Relaxed structures: CoC4N2H4Cl2

In a sheet of CoC4N2H4Cl2, one C atom in 8 was replaced by Si, P or As. All runs used one cell of 26 atoms, in which the atoms and the in-plane lattice relaxed.

A sheet of CoC4N2H4Cl2, spin-polarized, relaxed in r2SCAN:
26
Lattice="3.5354 7.0129 0 -7.0708 0 0 0 0 17.1696" pbc="T T F"
H -3.535 2.247 6.525
H 0 2.247 6.525
H -3.535 4.766 6.525
H 0 4.766 6.525
Cl -5.303 0 6.901
Cl -1.768 0 6.901
C -3.535 2.814 7.445
C 0 2.814 7.445
C -3.535 4.199 7.445
C 0 4.199 7.445
Co -3.535 0 8.585
Co 0 0 8.585
N -3.535 2.115 8.585
N 0 2.115 8.585
N -3.535 4.898 8.585
N 0 4.898 8.585
C -3.535 2.814 9.724
C 0 2.814 9.724
C -3.535 4.199 9.724
C 0 4.199 9.724
Cl -5.303 0 10.268
Cl -1.768 0 10.268
H -3.535 2.247 10.645
H 0 2.247 10.645
H -3.535 4.766 10.645
H 0 4.766 10.645

A sheet of CoC4N2H4Cl2, spin-polarized, relaxed in PBEsol (doubtful):
26
Lattice="3.528 6.5663 0 -7.0559 0 0 0 0 17.1696" pbc="T T F"
H -3.528 2.025 6.508
H 0 2.025 6.508
H -3.528 4.541 6.508
H 0 4.541 6.508
Cl -5.292 0 7.002
Cl -1.764 0 7.002
C -3.528 2.592 7.439
C 0 2.592 7.439
C -3.528 3.974 7.439
C 0 3.974 7.439
Co -3.528 0 8.585
Co 0 0 8.585
N -3.528 1.883 8.585
N 0 1.883 8.585
N -3.528 4.683 8.585
N 0 4.683 8.585
C -3.528 2.592 9.731
C 0 2.592 9.731
C -3.528 3.974 9.731
C 0 3.974 9.731
Cl -5.292 0 10.168
Cl -1.764 0 10.168
H -3.528 2.025 10.662
H 0 2.025 10.662
H -3.528 4.541 10.662
H 0 4.541 10.662

A sheet of CoC4N2H4Cl2, spin-polarized, relaxed in HSE06:
26
Lattice="3.6236 7.0738 0 -7.2473 0 0 0 0 17.1696" pbc="T T F"
H -3.624 2.276 6.528
H 0 2.276 6.528
H -3.624 4.798 6.528
H 0 4.798 6.528
Cl -5.435 0 6.907
Cl -1.812 0 6.907
C -3.624 2.845 7.448
C 0 2.845 7.448
C -3.624 4.229 7.448
C 0 4.229 7.448
Co -3.624 0 8.585
Co 0 0 8.585
N -3.624 2.156 8.585
N 0 2.156 8.585
N -3.624 4.917 8.585
N 0 4.917 8.585
C -3.624 2.845 9.722
C 0 2.845 9.722
C -3.624 4.229 9.722
C 0 4.229 9.722
Cl -5.435 0 10.263
Cl -1.812 0 10.263
H -3.624 2.276 10.641
H 0 2.276 10.641
H -3.624 4.798 10.641
H 0 4.798 10.641

Si substituting for C in a sheet of CoC4N2H4Cl2, 1 in 8, spin-polarized, relaxed in HSE06:
26
Lattice="3.653 6.9415 0 -7.306 0 0 0 0 17.1696" pbc="T T F"
H 0 5.042 5.702
H 0 2.011 6.413
H -3.653 2.122 6.684
H -3.653 4.634 6.667
Si 0 4.481 7.048
Cl -1.789 6.841 6.982
Cl 1.789 6.841 6.982
C 0 2.709 7.243
C -3.653 2.696 7.6
C -3.653 4.077 7.595
N 0 2.145 8.449
N 0 5.078 8.624
Co 0 0.01 8.685
Co -3.653 0.051 8.743
N -3.653 2.013 8.743
N -3.653 4.779 8.723
C 0 2.859 9.577
C 0 4.246 9.654
C -3.653 2.713 9.876
C -3.653 4.097 9.863
Cl -5.496 0.019 10.318
Cl -1.81 0.019 10.318
H 0 2.292 10.497
H 0 4.699 10.641
H -3.653 2.153 10.799
H -3.653 4.67 10.781

P substituting for C in a sheet of CoC4N2H4Cl2, 1 in 8, spin-polarized, relaxed in r2SCAN:
26
Lattice="3.6021 6.7202 0 -7.2367 0.0167 0 0 0 17.1696" pbc="T T F"
H 0.748 4.618 6.279
H 0.241 1.831 6.54
H -3.489 2.151 6.617
H -3.534 4.645 6.621
Cl -5.184 0.03 6.941
Cl 1.976 6.717 7.006
P -0.336 4.163 7.065
C 0.093 2.483 7.391
C -3.573 2.704 7.539
C -3.593 4.086 7.541
N -0.016 1.914 8.566
N -0.096 4.882 8.595
Co -3.657 0.047 8.655
N -3.652 1.993 8.674
N -3.685 4.793 8.681
Co 3.555 6.704 8.665
C -0.154 2.704 9.686
C -0.136 4.087 9.674
C -3.741 2.698 9.816
C -3.756 4.08 9.819
Cl -5.659 0.043 10.252
Cl -2.043 0.03 10.277
H -0.215 2.178 10.624
H -0.132 4.599 10.628
H -3.801 2.137 10.735
H -3.826 4.636 10.741

P substituting for C in a sheet of CoC4N2H4Cl2, 1 in 8, spin-polarized, relaxed in PBEsol:
26
Lattice="3.5207 6.663 0 -7.0715 0.0157 0 0 0 17.1696" pbc="T T F"
H 0.704 4.616 6.285
H 0.169 1.809 6.518
H -3.486 2.11 6.594
H -3.52 4.62 6.596
Cl -5.14 0.014 6.995
P -0.4 4.15 7.075
Cl 1.862 6.653 7.061
C 0.041 2.465 7.385
C -3.528 2.672 7.528
C -3.539 4.056 7.528
N -0.033 1.888 8.565
N -0.109 4.851 8.61
Co -3.575 0.044 8.654
N -3.559 1.959 8.668
N -3.588 4.769 8.674
Co 3.476 6.647 8.657
C -0.132 2.668 9.695
C -0.113 4.05 9.689
C -3.594 2.669 9.814
C -3.61 4.053 9.816
Cl -1.927 0.021 10.232
Cl -5.473 0.058 10.197
H -0.16 2.129 10.64
H -3.614 2.102 10.745
H -3.643 4.616 10.75
H -0.073 4.566 10.654

P substituting for C in a sheet of CoC4N2H4Cl2, 1 in 8, spin-polarized, relaxed in HSE06:
26
Lattice="3.7037 6.7812 0 -7.4203 0.0059 0 0 0 17.1696" pbc="T T F"
H 0.781 4.671 6.298
H 0.248 1.852 6.54
H -3.516 2.166 6.637
H -3.549 4.671 6.64
Cl -5.251 0.035 6.914
Cl 2.091 6.754 6.977
P -0.307 4.199 7.067
C 0.094 2.511 7.386
C -3.626 2.725 7.555
C -3.639 4.107 7.557
N -0.025 1.95 8.556
N -0.088 4.899 8.594
Co -3.75 0.051 8.662
N -3.742 2.025 8.682
N -3.764 4.801 8.688
Co 3.65 6.768 8.668
C -0.173 2.729 9.669
C -0.146 4.114 9.664
C -3.862 2.719 9.815
C -3.87 4.102 9.817
Cl -5.844 0.035 10.266
Cl -2.139 0.026 10.288
H -0.25 2.199 10.605
H -0.146 4.624 10.62
H -3.956 2.153 10.73
H -3.969 4.662 10.736

As substituting for C in a sheet of CoC4N2H4Cl2, 1 in 8, spin-polarized, relaxed in r2SCAN:
26
Lattice="3.5811 6.8577 0 -7.0426 -0.0619 0 0 0 17.1696" pbc="T T F"
H -0.17 1.794 6.484
H -3.272 2.166 6.626
H -3.206 4.646 6.63
H 1.685 4.114 6.672
As 0.151 4.316 6.797
Cl 1.931 6.834 6.993
Cl -5.385 -0.033 7.169
C -0.073 2.483 7.307
C -3.417 2.715 7.545
C -3.406 4.102 7.539
N -0.063 1.994 8.509
N 0.051 4.998 8.543
Co -3.603 0.049 8.647
Co -0.087 0.026 8.641
N -3.623 2.003 8.659
N -3.556 4.817 8.671
C 0.022 2.794 9.623
C 0.029 4.18 9.586
C -3.812 2.724 9.788
C -3.759 4.106 9.79
Cl -1.819 0.098 10.123
Cl -5.58 -0.049 10.282
H -0.001 2.29 10.573
H 0.003 4.667 10.558
H -3.978 2.176 10.701
H -3.886 4.657 10.709

As substituting for C in a sheet of CoC4N2H4Cl2, 1 in 8, spin-polarized, relaxed in PBEsol:
26
Lattice="3.5273 6.7786 0 -6.95 -0.0543 0 0 0 17.1696" pbc="T T F"
H -0.177 1.755 6.467
H -3.239 2.12 6.61
H -3.177 4.624 6.606
H 1.714 4.083 6.745
As 0.156 4.288 6.801
Cl -1.676 -0.012 7.016
Cl -5.289 -0.032 7.17
C -0.073 2.452 7.3
C -3.383 2.68 7.536
C -3.391 4.072 7.523
N -0.063 1.95 8.506
Co -0.085 0.016 8.632
Co -3.559 0.052 8.649
N 0.039 4.957 8.56
N -3.579 1.971 8.656
N -3.518 4.793 8.662
C 0.017 2.743 9.619
C 0.013 4.136 9.6
C -3.761 2.697 9.788
C -3.704 4.08 9.787
Cl -1.821 0.092 10.104
Cl -5.461 -0.037 10.241
H -0.001 2.226 10.576
H -0.029 4.625 10.582
H -3.92 2.141 10.712
H -3.818 4.643 10.715
